Relaxed structures: RbCu2VS4

In RbCu2VS4, one S atom in 16 (next to 2 Cu and 1 V) was replaced by Cl or Te. All runs used one cell of 32 atoms, in which the atoms and the lattice relaxed.

RbCu2VS4 (Ama2), relaxed in r2SCAN+D3(BJ):
{"group": "Ama2", "cell": {"a": 7.288, "b": 18.062, "c": 5.36}, "sites": [["Cu", "4a", 0, 0, 0.7331], ["Cu", "4b", 0.25, 0.1059, 0.2521], ["Rb", "4b", 0.25, 0.3176, 0.4995], ["S", "4b", 0.25, 0.0075, 0.9868], ["S", "4b", 0.25, 0.2044, 0.9895], ["S", "8c", 0.0058, 0.1077, 0.5158], ["V", "4b", 0.25, 0.1085, 0.7516]]}

Cl substituting for S (next to 2 Cu and 1 V) in RbCu2VS4 (Ama2), 1 in 16, spin-polarized, relaxed in HSE06:
32
Lattice="-7.5191 0.0323 5.4237 7.649 -0.0423 5.6011 -0.0149 9.2889 2.7469" pbc="T T T"
Cu 0.037 0.256 1.266
S -0.14 2.105 2.544
Cu -1.854 1.943 4.095
V 1.871 7.259 4.063
S 3.695 7.187 5.333
S -3.95 7.304 5.355
Cl 0.027 7.313 5.399
Rb -5.512 3.413 5.485
S -1.795 0.154 5.583
Rb 2.006 3.389 5.581
S -1.857 3.688 5.606
S 5.742 0.144 5.701
S 5.611 3.666 5.664
V -1.829 1.948 6.848
Cu -5.759 7.373 6.76
V 5.703 1.963 6.943
Cu 0.073 -0.001 6.95
Cu 2.431 7.348 7.133
S -3.597 1.921 8.094
S -0.069 1.989 8.105
S 3.982 1.932 8.248
S -5.784 5.567 8.241
Rb -1.769 5.863 8.314
S -5.604 9.146 8.282
S 1.998 5.576 8.435
Rb 5.754 5.844 8.356
S 2.012 9.131 8.442
Cu -1.84 1.926 9.6
V 1.947 7.314 9.688
Cu -3.702 9.24 9.656
Cu 3.867 9.248 9.827
S 0.146 7.313 10.88

Cl substituting for S (next to 2 Cu and 1 V) in RbCu2VS4 (Ama2), 1 in 16, spin-polarized, relaxed in PBEsol:
32
Lattice="-7.3155 0.0336 5.3382 7.3569 -0.0445 5.3951 -0.0387 9.0557 2.6738" pbc="T T T"
Cu 0.042 0.197 1.265
S -0.059 2.008 2.557
Cu -1.807 1.913 4.003
V 1.793 7.086 4.004
S 3.631 7.072 5.239
S -3.791 7.11 5.284
Cl -0.045 7.172 5.329
S -1.785 0.123 5.411
Rb -5.446 3.333 5.355
Rb 1.874 3.265 5.395
S 5.432 3.638 5.435
S -1.791 3.677 5.419
S 5.512 0.093 5.461
Cu -5.593 7.159 6.648
V -1.799 1.936 6.686
V 5.485 1.92 6.724
Cu 0.026 -0.008 6.778
Cu 2.126 7.14 6.831
S -3.587 1.911 7.935
S -0.036 1.917 7.969
S 3.739 1.872 8.026
S -5.642 5.391 8.08
S 1.82 5.356 8.11
Rb -1.86 5.711 8.083
Rb 5.455 5.71 8.067
S -5.485 8.946 8.064
S 1.854 8.922 8.148
Cu -1.829 1.895 9.368
V 1.796 7.089 9.4
Cu -3.655 9.045 9.414
Cu 3.666 9 9.517
S 0.002 7.117 10.635

Cl substituting for S (next to 2 Cu and 1 V) in RbCu2VS4 (Ama2), 1 in 16, spin-polarized, relaxed in r2SCAN:
32
Lattice="-7.4049 0.0478 5.4 7.4663 -0.0554 5.4844 -0.0492 9.1939 2.7143" pbc="T T T"
Cu 0.03 0.208 1.282
S -0.082 2.024 2.583
V 1.797 7.181 4.034
Cu -1.831 1.929 4.058
S 3.641 7.16 5.298
Rb -5.513 3.385 5.411
S -3.874 7.255 5.353
Cl -0.06 7.26 5.373
S -1.808 0.14 5.502
Rb 1.911 3.334 5.469
S -1.817 3.697 5.5
S 5.532 3.651 5.523
S 5.592 0.104 5.57
Cu -5.689 7.301 6.723
V 5.574 1.94 6.829
V -1.82 1.957 6.777
Cu 2.273 7.272 7.003
S -3.605 1.926 8.036
S -0.053 1.938 8.06
S 3.826 1.903 8.136
S -5.722 5.502 8.16
Rb -1.866 5.816 8.174
Rb 5.541 5.786 8.194
S -5.574 9.083 8.193
S 1.878 5.481 8.256
S 1.885 9.054 8.295
Cu -1.841 1.912 9.495
V 1.824 7.216 9.55
Cu -3.712 9.179 9.554
Cu -0.021 9.188 9.584
Cu 3.714 9.149 9.675
S 0.019 7.242 10.772

Cl substituting for S (next to 2 Cu and 1 V) in RbCu2VS4 (Ama2), 1 in 16, spin-polarized, relaxed in r2SCAN+D3(BJ):
32
Lattice="-7.296 0.056 5.3825 7.3292 -0.0615 5.4298 -0.065 9.0259 2.6982" pbc="T T T"
Cu 0.03 0.173 1.312
S -0.05 2.003 2.587
Cu -1.807 1.932 4.036
V 1.743 7.024 4.002
S 3.588 6.999 5.264
S -3.808 7.086 5.329
Rb -5.444 3.332 5.38
Rb 1.873 3.27 5.423
Cl -0.098 7.114 5.363
S -1.798 0.148 5.46
S 5.485 0.095 5.51
S 5.455 3.639 5.472
S -1.789 3.7 5.463
V -1.803 1.963 6.737
Cu -5.619 7.137 6.69
Cu 0.01 -0.004 6.836
V 5.476 1.928 6.771
Cu 2.185 7.105 6.933
S -3.587 1.94 7.995
S -0.037 1.934 8.019
S 3.721 1.902 8.068
S -5.66 5.349 8.124
Rb -1.89 5.72 8.111
Rb 5.413 5.681 8.126
S -5.515 8.922 8.135
S 1.792 5.316 8.183
S 1.815 8.883 8.22
Cu -1.825 1.911 9.438
V 1.752 7.046 9.475
Cu -3.685 9.024 9.516
Cu 3.617 8.976 9.612
S -0.048 7.075 10.702

Te substituting for S (next to 2 Cu and 1 V) in RbCu2VS4 (Ama2), 1 in 16, relaxed in HSE06:
32
Lattice="-7.5722 -0.0596 5.4435 7.6238 0.0233 5.514 0.0651 9.3351 2.7081" pbc="T T T"
Cu 0.007 0.049 1.373
S -0.133 2.019 2.557
Cu -1.879 1.9 4.069
V 2.033 7.364 4.058
S -3.822 7.368 5.31
S 3.776 7.384 5.335
Te -0.058 7.21 5.441
Rb -5.624 3.345 5.469
Rb 1.897 3.398 5.503
S -1.85 0.12 5.571
S 5.721 0.198 5.59
S -1.897 3.657 5.562
S 5.676 3.727 5.585
V -1.87 1.931 6.811
V 5.711 2 6.841
Cu -5.59 7.373 6.782
Cu -3.751 -0.036 6.895
Cu 3.838 0.025 6.937
Cu 2.077 7.373 6.866
S -3.641 1.941 8.058
S -0.101 1.972 8.061
S 3.96 1.997 8.109
Rb 5.616 5.919 8.134
S -5.473 5.595 8.244
S -5.586 9.129 8.284
S 2.012 9.169 8.324
S 2.099 5.622 8.357
Rb -1.866 5.782 8.369
Cu -1.874 1.906 9.544
V 2.037 7.371 9.584
Cu 0.1 9.306 9.63
S 0.259 7.332 10.819

Te substituting for S (next to 2 Cu and 1 V) in RbCu2VS4 (Ama2), 1 in 16, relaxed in PBEsol:
32
Lattice="-7.3566 -0.0597 5.3416 7.3939 0.0176 5.3927 0.058 9.0788 2.6471" pbc="T T T"
Cu 0.013 0.059 1.332
S -0.072 1.959 2.556
Cu -1.828 1.867 3.993
V 1.96 7.144 3.973
Rb -5.494 3.26 5.349
S -3.662 7.157 5.251
S 3.727 7.186 5.251
S -1.8 0.081 5.417
S 5.545 0.146 5.433
Rb 1.836 3.31 5.375
S -1.841 3.637 5.405
S 5.495 3.686 5.423
Te -0.122 7.033 5.383
Cu -5.443 7.146 6.648
Cu -3.646 -0.035 6.746
V -1.819 1.905 6.677
V 5.531 1.96 6.702
Cu 2.033 7.152 6.721
Cu 3.72 0.008 6.793
S -3.601 1.884 7.936
S -0.045 1.905 7.951
S 3.774 1.923 7.989
S -5.356 5.364 8.039
Rb 5.482 5.74 7.962
S 2.027 5.384 8.127
S -5.431 8.915 8.067
S 1.943 8.945 8.11
Rb -1.844 5.623 8.183
Cu -1.832 1.857 9.354
V 1.96 7.132 9.382
Cu 0.086 9.047 9.423
S 0.171 7.127 10.631

Te substituting for S (next to 2 Cu and 1 V) in RbCu2VS4 (Ama2), 1 in 16, relaxed in r2SCAN:
32
Lattice="-7.4631 -0.071 5.4013 7.5007 0.0309 5.4528 0.0731 9.2269 2.6789" pbc="T T T"
Cu 0.011 0.054 1.353
S -0.099 1.977 2.576
Cu -1.86 1.876 4.039
V 2.012 7.27 4.016
S -3.725 7.287 5.301
S 3.775 7.321 5.305
Rb -5.576 3.306 5.401
Rb 1.86 3.368 5.425
Te -0.075 7.15 5.429
S -1.831 0.093 5.502
S 5.625 0.171 5.511
S -1.884 3.651 5.471
S 5.573 3.718 5.489
Cu -5.506 7.278 6.723
Cu -3.702 -0.038 6.832
V -1.854 1.924 6.755
V 5.609 1.991 6.778
Cu 2.078 7.29 6.798
Cu 3.771 0.019 6.869
S -3.636 1.898 8.02
S -0.074 1.931 8.028
Rb 5.584 5.847 8.04
S 3.848 1.952 8.065
S -5.403 5.483 8.128
S 2.079 5.517 8.227
S -5.498 9.042 8.182
S 1.983 9.086 8.22
Rb -1.844 5.71 8.27
Cu -1.86 1.87 9.461
V 2.005 7.265 9.489
Cu 0.1 9.198 9.535
S 0.212 7.256 10.741

Te substituting for S (next to 2 Cu and 1 V) in RbCu2VS4 (Ama2), 1 in 16, relaxed in r2SCAN+D3(BJ):
32
Lattice="-7.3509 -0.0966 5.3707 7.3861 0.0551 5.4196 0.1034 9.0493 2.6612" pbc="T T T"
Cu 0.022 0.067 1.354
S -0.08 1.988 2.565
Cu -1.838 1.868 4.015
V 2.021 7.108 3.99
S -3.613 7.086 5.277
S 3.787 7.161 5.272
Rb -5.515 3.226 5.362
Rb 1.826 3.303 5.385
S -1.88 3.641 5.435
Te -0.055 6.999 5.409
S -1.798 0.089 5.457
S 5.542 0.183 5.47
S 5.455 3.723 5.452
V -1.834 1.916 6.714
V 5.512 2.003 6.738
Cu -5.396 7.076 6.682
Cu -3.642 -0.053 6.796
Cu 0.027 -0.027 6.83
Cu 3.717 0.018 6.844
Cu 2.098 7.126 6.754
S -3.616 1.877 7.977
S -0.055 1.933 7.988
S 3.755 1.948 8.026
Rb 5.567 5.756 7.993
S -5.296 5.29 8.084
S -5.378 8.846 8.112
S 2.088 5.349 8.166
Rb -1.773 5.593 8.209
S 1.987 8.912 8.163
Cu -1.843 1.852 9.404
V 2.007 7.091 9.429
S 0.212 7.077 10.678
